Relaxed structures: Pb3ZrTi2O9

Hydrostatic pressure was applied to Pb3ZrTi2O9. The atoms and the lattice relaxed at each pressure.

Pb3ZrTi2O9 (Cmmm), unstable to distortion according to a learned potential, relaxed in r2SCAN:
{"group": "Cmmm", "cell": {"a": 5.678, "b": 17.011, "c": 4.032}, "sites": [["O", "2b", 0, 0.5, 0], ["O", "4f", 0.25, 0.25, 0.5], ["O", "4i", 0, 0.1732, 0], ["O", "8q", 0.2355, 0.0863, 0.5], ["Pb", "2a", 0, 0, 0], ["Pb", "4i", 0, 0.3204, 0], ["Ti", "4j", 0, 0.1656, 0.5], ["Zr", "2c", 0, 0.5, 0.5]]}

Pb3ZrTi2O9 (Cmmm), unstable to distortion according to a learned potential, relaxed in r2SCAN+rVV10:
{"group": "Cmmm", "cell": {"a": 5.659, "b": 16.955, "c": 4.022}, "sites": [["O", "2b", 0, 0.5, 0], ["O", "4f", 0.25, 0.25, 0.5], ["O", "4i", 0, 0.1731, 0], ["O", "8q", 0.2359, 0.0865, 0.5], ["Pb", "2a", 0, 0, 0], ["Pb", "4i", 0, 0.3215, 0], ["Ti", "4j", 0, 0.1661, 0.5], ["Zr", "2c", 0, 0.5, 0.5]]}

Pb3ZrTi2O9 (Cmmm), at 2 GPa, relaxed in r2SCAN:
{"group": "Cmmm", "cell": {"a": 5.655, "b": 16.942, "c": 4.018}, "sites": [["O", "2b", 0, 0.5, 0], ["O", "4f", 0.25, 0.25, 0.5], ["O", "4i", 0, 0.1731, 0], ["O", "8q", 0.2359, 0.0864, 0.5], ["Pb", "2a", 0, 0, 0], ["Pb", "4i", 0, 0.3215, 0], ["Ti", "4j", 0, 0.1661, 0.5], ["Zr", "2c", 0, 0.5, 0.5]]}

Pb3ZrTi2O9 (Cmmm), at 2 GPa, relaxed in PBEsol:
{"group": "Cmmm", "cell": {"a": 5.626, "b": 16.868, "c": 4.003}, "sites": [["O", "2b", 0, 0.5, 0], ["O", "4f", 0.25, 0.25, 0.5], ["O", "4i", 0, 0.1728, 0], ["O", "8q", 0.2366, 0.0865, 0.5], ["Pb", "2a", 0, 0, 0], ["Pb", "4i", 0, 0.3226, 0], ["Ti", "4j", 0, 0.1666, 0.5], ["Zr", "2c", 0, 0.5, 0.5]]}

Pb3ZrTi2O9 (Cmmm), at 2 GPa, relaxed in r2SCAN+rVV10:
{"group": "Cmmm", "cell": {"a": 5.637, "b": 16.889, "c": 4.008}, "sites": [["O", "2b", 0, 0.5, 0], ["O", "4f", 0.25, 0.25, 0.5], ["O", "4i", 0, 0.173, 0], ["O", "8q", 0.2363, 0.0865, 0.5], ["Pb", "2a", 0, 0, 0], ["Pb", "4i", 0, 0.3224, 0], ["Ti", "4j", 0, 0.1665, 0.5], ["Zr", "2c", 0, 0.5, 0.5]]}

Pb3ZrTi2O9 (Cmmm), at 4 GPa, relaxed in r2SCAN:
{"group": "Cmmm", "cell": {"a": 5.633, "b": 16.878, "c": 4.005}, "sites": [["O", "2b", 0, 0.5, 0], ["O", "4f", 0.25, 0.25, 0.5], ["O", "4i", 0, 0.173, 0], ["O", "8q", 0.2363, 0.0865, 0.5], ["Pb", "2a", 0, 0, 0], ["Pb", "4i", 0, 0.3223, 0], ["Ti", "4j", 0, 0.1664, 0.5], ["Zr", "2c", 0, 0.5, 0.5]]}

Pb3ZrTi2O9 (Cmmm), at 4 GPa, relaxed in PBEsol:
{"group": "Cmmm", "cell": {"a": 5.605, "b": 16.804, "c": 3.989}, "sites": [["O", "2b", 0, 0.5, 0], ["O", "4f", 0.25, 0.25, 0.5], ["O", "4i", 0, 0.1727, 0], ["O", "8q", 0.2369, 0.0866, 0.5], ["Pb", "2a", 0, 0, 0], ["Pb", "4i", 0, 0.3234, 0], ["Ti", "4j", 0, 0.1669, 0.5], ["Zr", "2c", 0, 0.5, 0.5]]}

Pb3ZrTi2O9 (Cmmm), at 4 GPa, relaxed in r2SCAN+rVV10:
{"group": "Cmmm", "cell": {"a": 5.616, "b": 16.828, "c": 3.995}, "sites": [["O", "2b", 0, 0.5, 0], ["O", "4f", 0.25, 0.25, 0.5], ["O", "4i", 0, 0.1729, 0], ["O", "8q", 0.2366, 0.0866, 0.5], ["Pb", "2a", 0, 0, 0], ["Pb", "4i", 0, 0.3231, 0], ["Ti", "4j", 0, 0.1668, 0.5], ["Zr", "2c", 0, 0.5, 0.5]]}

Pb3ZrTi2O9 (Cmmm), at 6 GPa, relaxed in r2SCAN:
{"group": "Cmmm", "cell": {"a": 5.613, "b": 16.818, "c": 3.992}, "sites": [["O", "2b", 0, 0.5, 0], ["O", "4f", 0.25, 0.25, 0.5], ["O", "4i", 0, 0.1729, 0], ["O", "8q", 0.2366, 0.0866, 0.5], ["Pb", "2a", 0, 0, 0], ["Pb", "4i", 0, 0.3231, 0], ["Ti", "4j", 0, 0.1668, 0.5], ["Zr", "2c", 0, 0.5, 0.5]]}

Pb3ZrTi2O9 (Cmmm), at 6 GPa, relaxed in PBEsol:
{"group": "Cmmm", "cell": {"a": 5.586, "b": 16.745, "c": 3.976}, "sites": [["O", "2b", 0, 0.5, 0], ["O", "4f", 0.25, 0.25, 0.5], ["O", "4i", 0, 0.1726, 0], ["O", "8q", 0.2372, 0.0867, 0.5], ["Pb", "2a", 0, 0, 0], ["Pb", "4i", 0, 0.3241, 0], ["Ti", "4j", 0, 0.1672, 0.5], ["Zr", "2c", 0, 0.5, 0.5]]}

Pb3ZrTi2O9 (Cmmm), at 6 GPa, relaxed in r2SCAN+rVV10:
{"group": "Cmmm", "cell": {"a": 5.597, "b": 16.771, "c": 3.982}, "sites": [["O", "2b", 0, 0.5, 0], ["O", "4f", 0.25, 0.25, 0.5], ["O", "4i", 0, 0.1728, 0], ["O", "8q", 0.2368, 0.0867, 0.5], ["Pb", "2a", 0, 0, 0], ["Pb", "4i", 0, 0.3238, 0], ["Ti", "4j", 0, 0.167, 0.5], ["Zr", "2c", 0, 0.5, 0.5]]}

Pb3ZrTi2O9 (Cmmm), at 8 GPa, relaxed in r2SCAN:
{"group": "Cmmm", "cell": {"a": 5.594, "b": 16.762, "c": 3.98}, "sites": [["O", "2b", 0, 0.5, 0], ["O", "4f", 0.25, 0.25, 0.5], ["O", "4i", 0, 0.1728, 0], ["O", "8q", 0.2368, 0.0867, 0.5], ["Pb", "2a", 0, 0, 0], ["Pb", "4i", 0, 0.3237, 0], ["Ti", "4j", 0, 0.167, 0.5], ["Zr", "2c", 0, 0.5, 0.5]]}

Pb3ZrTi2O9 (Cmmm), at 8 GPa, relaxed in PBEsol:
{"group": "Cmmm", "cell": {"a": 5.567, "b": 16.69, "c": 3.964}, "sites": [["O", "2b", 0, 0.5, 0], ["O", "4f", 0.25, 0.25, 0.5], ["O", "4i", 0, 0.1725, 0], ["O", "8q", 0.2374, 0.0867, 0.5], ["Pb", "2a", 0, 0, 0], ["Pb", "4i", 0, 0.3247, 0], ["Ti", "4j", 0, 0.1675, 0.5], ["Zr", "2c", 0, 0.5, 0.5]]}

Pb3ZrTi2O9 (Cmmm), at 8 GPa, relaxed in r2SCAN+rVV10:
{"group": "Cmmm", "cell": {"a": 5.579, "b": 16.718, "c": 3.97}, "sites": [["O", "2b", 0, 0.5, 0], ["O", "4f", 0.25, 0.25, 0.5], ["O", "4i", 0, 0.1727, 0], ["O", "8q", 0.2371, 0.0867, 0.5], ["Pb", "2a", 0, 0, 0], ["Pb", "4i", 0, 0.3244, 0], ["Ti", "4j", 0, 0.1673, 0.5], ["Zr", "2c", 0, 0.5, 0.5]]}
